Relaxed structures: PdF4

Biaxial strain was applied to PdF4 in the (001) plane. Positive strain is tensile. The atoms and the rest of the lattice relaxed, so that the only stress is the imposed one.

PdF4 (Fdd2), relaxed in r2SCAN+D3(BJ)-ATM (our DFT code):
{"group": "Fdd2", "cell": {"a": 9.129, "b": 9.435, "c": 5.715}, "sites": [["F", "16b", 0.115, 0.0878, 0.9062], ["F", "16b", 0.1163, 0.0901, 0.389], ["Pd", "8a", 0, 0, 0.1282]]}

PdF4 (Fdd2), relaxed in optB88-vdW (CP2K):
{"group": "Fdd2", "cell": {"a": 9.251, "b": 9.561, "c": 5.734}, "sites": [["F", "16b", 0.1125, 0.0919, 0.3928], ["F", "16b", 0.1144, 0.0912, 0.9028], ["Pd", "8a", 0, 0, 0.1273]]}

PdF4 (Fdd2), +0.8% biaxial strain in the (001) plane, relaxed in r2SCAN (our DFT code):
{"group": "Fdd2", "cell": {"a": 9.233, "b": 9.501, "c": 5.728}, "sites": [["F", "16b", 0.1119, 0.0899, 0.9073], ["F", "16b", 0.1142, 0.0933, 0.3879], ["Pd", "8a", 0, 0, 0.1282]]}

PdF4 (Fdd2), +0.8% biaxial strain in the (001) plane, relaxed in PBEsol (our DFT code):
{"group": "Fdd2", "cell": {"a": 9.285, "b": 9.388, "c": 5.872}, "sites": [["F", "16b", 0.1058, 0.4021, 0.8379], ["F", "16b", 0.106, 0.4015, 0.3662], ["Pd", "8a", 0, 0, 0.1232]]}

PdF4 (Fdd2), +0.8% biaxial strain in the (001) plane, relaxed in r2SCAN+D3(BJ)-ATM (our DFT code):
{"group": "Fdd2", "cell": {"a": 9.203, "b": 9.51, "c": 5.652}, "sites": [["F", "16b", 0.1138, 0.0883, 0.905], ["F", "16b", 0.1162, 0.0917, 0.39], ["Pd", "8a", 0, 0, 0.1285]]}

PdF4 (Fdd2), +1.6% biaxial strain in the (001) plane, relaxed in r2SCAN (our DFT code):
{"group": "Fdd2", "cell": {"a": 9.306, "b": 9.576, "c": 5.667}, "sites": [["F", "16b", 0.1105, 0.0905, 0.652], ["F", "16b", 0.1138, 0.0951, 0.1347], ["Pd", "8a", 0, 0, 0.8744]]}

PdF4 (Fdd2), +1.6% biaxial strain in the (001) plane, relaxed in r2SCAN+D3(BJ)-ATM (our DFT code):
{"group": "Fdd2", "cell": {"a": 9.276, "b": 9.585, "c": 5.598}, "sites": [["F", "16b", 0.1125, 0.0888, 0.904], ["F", "16b", 0.1158, 0.0935, 0.3908], ["Pd", "8a", 0, 0, 0.1289]]}

PdF4 (Fdd2), +2.4% biaxial strain in the (001) plane, relaxed in r2SCAN (our DFT code) (doubtful: two programs disagree under PBEsol):
{"group": "Fdd2", "cell": {"a": 9.379, "b": 9.652, "c": 5.614}, "sites": [["F", "16b", 0.1089, 0.4088, 0.599], ["F", "16b", 0.1133, 0.4029, 0.1145], ["Pd", "8a", 0, 0, 0.8752]]}

PdF4 (Fdd2), +2.4% biaxial strain in the (001) plane, relaxed in PBEsol (VASP) (doubtful: two programs disagree under PBEsol):
{"group": "Fdd2", "cell": {"a": 9.409, "b": 9.551, "c": 5.662}, "sites": [["F", "16b", 0.1055, 0.4028, 0.5973], ["F", "16b", 0.1073, 0.3998, 0.1156], ["Pd", "8a", 0, 0, 0.8763]]}

PdF4 (Fdd2), +2.4% biaxial strain in the (001) plane, relaxed in r2SCAN+D3(BJ)-ATM (our DFT code):
{"group": "Fdd2", "cell": {"a": 9.349, "b": 9.661, "c": 5.551}, "sites": [["F", "16b", 0.111, 0.4106, 0.8468], ["F", "16b", 0.1154, 0.4046, 0.3585], ["Pd", "8a", 0, 0, 0.1208]]}

PdF4 (Fdd2), +2.4% biaxial strain in the (001) plane, other dimensions held, relaxed in r2SCAN (our DFT code):
{"group": "Fdd2", "cell": {"a": 9.379, "b": 9.652, "c": 5.794}, "sites": [["F", "16b", 0.1062, 0.0934, 0.9106], ["F", "16b", 0.11, 0.0995, 0.3846], ["Pd", "8a", 0, 0, 0.1282]]}

PdF4 (Fdd2), +2.4% biaxial strain in the (001) plane, other dimensions held, relaxed in r2SCAN+D3(BJ)-ATM (our DFT code):
{"group": "Fdd2", "cell": {"a": 9.349, "b": 9.661, "c": 5.717}, "sites": [["F", "16b", 0.1082, 0.4082, 0.596], ["F", "16b", 0.1119, 0.4022, 0.1173], ["Pd", "8a", 0, 0, 0.8756]]}

PdF4 (Fdd2), +2.4% biaxial strain in the (001) plane, other dimensions held, relaxed in optB88-vdW (CP2K):
{"group": "Fdd2", "cell": {"a": 9.415, "b": 9.828, "c": 5.696}, "sites": [["F", "16b", 0.1124, 0.409, 0.5999], ["F", "16b", 0.113, 0.4046, 0.1129], ["Pd", "8a", 0, 0, 0.8766]]}
